Relaxed structures: FeN

Films of FeN with (110) faces were cut to different thicknesses. Each has the bulk's composition, and bare surfaces. The in-plane lattice was held at the bulk's, and all atoms relaxed.

FeN (F-43m), relaxed in PBEsol:
{"group": "F-43m", "cell": {"a": 4.175}, "sites": [["Fe", "4a", 0, 0, 0], ["N", "4d", 0.25, 0.25, 0.75]]}

The (110) surface of FeN (F-43m), 4.4 Å film, relaxed in PBEsol (doubtful):
6
Lattice="4.1751 0 0 0 2.9522 0 0 0 15.9522" pbc="T T F"
N 1.088 0 6.45
Fe 1.941 1.476 6.752
Fe 0.109 0 7.976
N 3.227 1.476 7.976
Fe 1.941 1.476 9.201
N 1.088 0 9.502

The (110) surface of FeN (F-43m), 10.3 Å film, relaxed in PBEsol (doubtful):
14
Lattice="4.1751 0 0 0 2.9522 0 0 0 21.8566" pbc="T T F"
N 1.109 0 6.434
Fe 1.904 1.476 6.874
Fe 0.065 0 7.895
N 3.216 1.476 8.062
N 1.028 0 9.438
Fe 2.047 1.476 9.482
Fe 0.031 0 10.928
N 3.151 1.476 10.928
N 1.028 0 12.419
Fe 2.047 1.476 12.375
N 3.216 1.476 13.795
Fe 0.065 0 13.961
Fe 1.904 1.476 14.983
N 1.109 0 15.422

The (110) surface of FeN (F-43m), 16.2 Å film, relaxed in PBEsol (doubtful):
22
Lattice="4.1751 0 0 0 2.9522 0 0 0 27.7611" pbc="T T F"
N 1.088 0 6.439
Fe 1.889 1.476 6.841
Fe 0.078 0 7.945
N 3.226 1.476 8.004
Fe 2.115 1.476 9.444
N 1.082 0 9.456
Fe 0.025 0 10.926
N 3.165 1.476 10.94
Fe 2.07 1.476 12.352
N 1.013 0 12.451
Fe 4.079 0 13.881
N 3.038 1.476 13.881
N 1.013 0 15.31
Fe 2.07 1.476 15.409
Fe 0.025 0 16.835
N 3.165 1.476 16.821
N 1.082 0 18.305
Fe 2.115 1.476 18.317
Fe 0.078 0 19.816
N 3.226 1.476 19.757
Fe 1.889 1.476 20.92
N 1.088 0 21.322

The (110) surface of FeN (F-43m), 22.1 Å film, relaxed in PBEsol (doubtful):
30
Lattice="4.1751 0 0 0 2.9522 0 0 0 33.6655" pbc="T T F"
N 1.091 0 6.436
Fe 1.893 1.476 6.827
Fe 0.086 0 7.953
N 3.232 1.476 7.988
Fe 2.137 1.476 9.43
N 1.093 0 9.465
Fe 0.008 0 10.913
N 3.146 1.476 10.949
N 1.029 0 12.418
Fe 2.086 1.476 12.388
Fe 4.12 0 13.861
N 3.077 1.476 13.891
N 1.018 0 15.319
Fe 2.059 1.476 15.398
Fe 0.02 0 16.833
N 3.15 1.476 16.833
N 1.018 0 18.346
Fe 2.059 1.476 18.268
Fe 4.12 0 19.804
N 3.077 1.476 19.774
N 1.029 0 21.248
Fe 2.086 1.476 21.278
N 3.146 1.476 22.716
Fe 0.008 0 22.753
N 1.093 0 24.2
Fe 2.137 1.476 24.236
Fe 0.086 0 25.712
N 3.232 1.476 25.677
Fe 1.893 1.476 26.838
N 1.091 0 27.229
